Relaxed structures: Sr2GeF8

In Sr2GeF8, every Sr atom was replaced by Ca, Ba or Pb. Each began in the structure of Sr2GeF8, and the atoms and the lattice relaxed within its symmetry.

Ca2GeF8 (C2/m), relaxed in PBEsol (GPAW):
{"group": "C2/m", "cell": {"a": 9.372, "b": 7.175, "c": 4.478, "beta": 109.38}, "sites": [["Ca", "4i", 0.1584, 0.5, 0.3539], ["F", "4i", 0.0918, 0.5, 0.8061], ["F", "4i", 0.1189, 0, 0.7624], ["F", "8j", 0.1251, 0.1773, 0.2528], ["Ge", "2a", 0, 0, 0]]}

Ba2GeF8 (C2/m), relaxed in PBEsol (GPAW):
{"group": "C2/m", "cell": {"a": 10.416, "b": 7.845, "c": 4.91, "beta": 109.56}, "sites": [["Ba", "4i", 0.1669, 0.5, 0.3553], ["F", "4i", 0.091, 0.5, 0.8037], ["F", "4i", 0.1061, 0, 0.7791], ["F", "8j", 0.1112, 0.1638, 0.2318], ["Ge", "2a", 0, 0, 0]]}

Pb2GeF8 (C2/m), relaxed in PBEsol (GPAW):
{"group": "C2/m", "cell": {"a": 10.163, "b": 7.473, "c": 4.75, "beta": 108.94}, "sites": [["F", "4i", 0.084, 0.5, 0.8091], ["F", "4i", 0.1129, 0, 0.7794], ["F", "8j", 0.1115, 0.1727, 0.2397], ["Ge", "2a", 0, 0, 0], ["Pb", "4i", 0.1585, 0.5, 0.3412]]}

Ca2GeF8 (C2/m), held on the lattice of Sr2GeF8, relaxed in r2SCAN (VASP):
{"group": "C2/m", "cell": {"a": 9.864, "b": 7.472, "c": 4.681, "beta": 109.6}, "sites": [["Ca", "4i", 0.1569, 0.5, 0.3421], ["F", "4i", 0.0863, 0.5, 0.8038], ["F", "4i", 0.1181, 0, 0.7821], ["F", "8j", 0.1174, 0.1712, 0.249], ["Ge", "2a", 0, 0, 0]]}

Ca2GeF8 (C2/m), held on the lattice of Sr2GeF8, relaxed in PBEsol (GPAW):
{"group": "C2/m", "cell": {"a": 9.868, "b": 7.494, "c": 4.666, "beta": 109.74}, "sites": [["Ca", "4i", 0.1551, 0.5, 0.3373], ["F", "4i", 0.0843, 0.5, 0.8051], ["F", "4i", 0.1192, 0, 0.7815], ["F", "8j", 0.1181, 0.1716, 0.2511], ["Ge", "2a", 0, 0, 0]]}
